Relaxed structures: TlInSe2

Films of TlInSe2 with (101) faces were cut to different thicknesses. Each has the bulk's composition, and bare surfaces. The in-plane lattice was held at the bulk's, and all atoms relaxed.

The (101) surface of TlInSe2 (I4/mcm), 5.1 Å film, relaxed in LDA (GPAW):
8
Lattice="6.4811 0.0001 0 -1.7373 6.2439 0 0 0 16.2781" pbc="T T F"
Se 3.674 3.193 6.692
Se 0.817 0.968 6.84
Tl 1.244 5.03 7.008
In 4.559 5.178 8.072
In 5.397 2.03 8.206
Tl 2.231 2.178 9.27
Se 2.658 6.24 9.438
Se -0.199 4.015 9.586

The (101) surface of TlInSe2 (I4/mcm), 7.6 Å film, relaxed in LDA (GPAW):
12
Lattice="6.4811 0.0001 0 -1.7373 6.2439 0 0 0 18.8275" pbc="T T F"
Se 4.04 3.638 6.451
Tl 0.529 4.35 6.771
Se 0.987 0.916 7.284
In 5 1.576 7.271
Se 2.331 6.242 9.081
Tl 2.581 2.911 9.414
In -1.607 5.929 9.414
Se -0.624 3.564 9.747
Se 1.086 0.841 11.543
In 0.646 4.884 11.557
Tl 4.517 1.32 12.057
Se 2.89 4.511 12.377
